Crystal record: Zr3TiB2 (Cm)

This crystal was derived from Zr2B (C2/m) by replacing 25% of the Zr by Ti in an ordered pattern.

Structure relaxed by r2SCAN in our DFT code. Relaxed separately: the hybrid HISS (our DFT code), PBEsol (our DFT code) and the machine-learned potential SevenNet-l3i5.

Computing times, on virtual CPUs of a shared AMD EPYC server
Method | k-points | One run
r2SCAN (our DFT code) | 12×8×12 | 2.8 min on 1 CPU
PBEsol (our DFT code) | 12×8×12 | 92 s on 1 CPU
rSCAN (VASP) | 12×8×12 | not given
mBEEF (VASP) | 12×8×12 | not given
HISS (our DFT code) | 10×7×10 | 82 s on 8 CPUs
SevenNet-l3i5 | n/a | under 1 s on 1 CPU
One run is the wall time to compute the 6-atom cell from scratch, at fixed geometry with those k-points, plus any analysis of its bands, orbitals and charges, which differs between methods.

HISS tends to make a metal's bands too wide and its moments too large, so a GGA is often nearer to measurement. HISS is a doubly range-separated hybrid on PBE, with exact exchange only at middle range. The density of states is a broadened average over interpolated bands, and can be 20% or more from the value at the Fermi level itself.

Property | r2SCAN | HISS | PBEsol | SevenNet-l3i5
Formation energy (eV/atom) | −0.467 | n/a | −0.465 | −0.438
Volume per atom (Å³) | 15.98 | 15.90 | 15.46 | 16.07
Bulk modulus (GPa) | 132 | n/a | 134 | 123
Density of states within 0.4 eV of E_F (states/eV per atom) | 0.76 | 0.50 | 0.81 | n/a
Shear modulus (GPa) | 79 | n/a | 75 | 52
Debye temperature from elasticity (K) | 478 | n/a | 466 | 393

It has no band gap in r2SCAN, and the states at the Fermi level are mainly Zr d and Ti d. It has none in HISS either.

At 0 K, PBEsol finds no imaginary vibration at the zone centre. Its r2SCAN energy of mixing from Zr2B and Ti2B in the C2/m structure is +39 meV/atom.

The crystal is monoclinic (Cm). Its primitive cell in extended XYZ format, in Å:
6
Lattice="0 3.2217 0 -0.9109 0 4.879 6.1094 -1.6109 -0.0518" pbc="T T T"
B 2.662 0 2.842
B 2.447 1.611 1.917
Ti 0.755 0 1.455
Zr 4.503 1.611 3.401
Zr 4.113 0 0.799
Zr 1.115 1.611 4.068